Relaxed structures: PdAgF4

One point defect at a time was put into PdAgF4: Pd-on-Ag antisite; Pd interstitial. The perfect cell has 24 atoms. Its lattice was held, and the atoms relaxed.

PdAgF4 (P21/c), relaxed in PBEsol:
{"group": "P2_1/c", "cell": {"a": 6.04, "b": 5.074, "c": 5.913, "beta": 108.23}, "sites": [["Ag", "2a", 0, 0, 0], ["F", "4e", 0.1875, 0.1581, 0.3928], ["F", "4e", 0.3846, 0.7228, 0.6949], ["Pd", "2d", 0.5, 0, 0.5]]}

A neutral Pd-on-Ag antisite in PdAgF4 (P21/c), 24-atom cell, relaxed in r2SCAN:
24
Lattice="4.2018 0 5.7079 -1.66 5.2167 5.6057 -1.66 -5.2167 5.6057" pbc="T T T"
Pd 0 0 0
F 0.442 0.625 1.886
Ag -0.83 -2.608 2.803
Ag -0.83 2.608 2.803
Pd 2.101 0 2.854
F 0.677 -1.311 4.337
F -0.429 1.904 4.986
Ag -1.66 0 5.606
Pd 1.271 -2.608 5.657
Pd 1.271 2.608 5.657
F 3.028 -1.468 6.361
F 0.196 -1.477 7.094
F 1.485 1.131 7.113
F 0.343 3.674 7.166
F -1.218 0.781 7.775
Pd 0.441 0 8.46
F 2.1 -0.781 9.144
F 0.538 -3.674 9.753
F -0.603 -1.131 9.806
F 0.686 1.477 9.826
F -2.146 1.468 10.558
F 1.311 -1.904 11.933
F 0.205 1.311 12.582
F 0.439 -0.625 15.033

A neutral Pd-on-Ag antisite in PdAgF4 (P21/c), 24-atom cell, relaxed in PBEsol:
24
Lattice="4.211 0 5.6012 -1.8294 5.0742 5.623 -1.8294 -5.0742 5.623" pbc="T T T"
Pd 0 0 0
F 0.375 0.637 1.892
Ag -0.915 -2.537 2.812
Pd 2.105 0 2.801
Ag -0.915 2.537 2.812
F 0.991 -1.409 3.953
F -0.632 -3.604 4.98
F -0.497 1.753 4.954
Pd 1.191 -2.537 5.612
Ag -1.829 0 5.623
Pd 1.191 2.537 5.612
F 0.125 -1.166 6.719
F 0.194 3.875 6.771
F 1.352 1.372 7.323
F -1.401 0.827 7.797
Pd 0.276 0 8.424
F 1.953 -0.827 9.05
F -0.8 -1.372 9.524
F 0.358 -3.875 10.076
F 0.427 1.166 10.128
F 1.049 -1.753 11.894
F 1.184 3.604 11.867
F -0.439 1.409 12.894
F 0.177 -0.637 14.955

A neutral Pd interstitial in PdAgF4 (P21/c), 24-atom cell, relaxed in r2SCAN:
25
Lattice="4.2018 0 5.7079 -1.66 5.2167 5.6057 -1.66 -5.2167 5.6057" pbc="T T T"
F 0.066 0.477 3.011
Pd 1.946 0.109 3.232
F 1.97 1.131 5.001
F -0.626 -3.518 5.077
F -0.559 2.36 5.204
F 0.232 -1.039 5.832
Ag 3.649 0.401 6.515
Ag -1.531 2.774 7.282
F 1.24 -3.216 7.389
F -1.031 0.518 7.799
F 1.694 1.178 7.841
Pd 0.611 -0.359 8.434
Ag 3.17 2.828 8.664
F -0.478 -1.861 9.018
Pd 2.421 -3.275 9.089
F 2.29 -1.295 9.141
F -0.427 2.986 9.165
F 0.488 0.876 10.638
Pd -0.476 2.523 11.067
Ag 2.574 0.142 11.185
Pd -0.445 -2.308 11.445
F 1.22 3.462 11.379
F 1.352 -1.815 12.012
F -1.336 -0.754 12.55
F 0.618 -0.061 14.652

A neutral Pd interstitial in PdAgF4 (P21/c), 24-atom cell, relaxed in PBEsol:
25
Lattice="4.211 0 5.6012 -1.8294 5.0742 5.623 -1.8294 -5.0742 5.623" pbc="T T T"
F 0.142 0.505 2.831
Pd 2.013 0.048 3.08
F 1.939 1.006 4.877
F -0.737 -3.434 5.045
F -0.697 2.184 5.172
Pd 1.043 -2.56 5.451
Pd 1.098 2.706 5.772
F -0.007 -0.96 5.882
Ag 3.612 0.474 6.35
Ag -1.769 2.668 7.26
F 1.057 -3.151 7.361
F 1.557 1.215 7.757
F -1.173 0.516 7.909
Ag -2.756 -2.339 8.53
Pd 0.512 -0.303 8.458
Pd 2.332 -3.199 8.973
F 2.211 -1.208 9.067
F -0.584 -1.755 9.169
F -0.71 3.044 9.169
F 0.259 0.914 10.617
Ag 2.268 0.13 11.246
F 0.927 3.438 11.423
F 1.072 -1.84 11.925
F -1.617 -0.837 12.473
F 0.348 -0.136 14.537
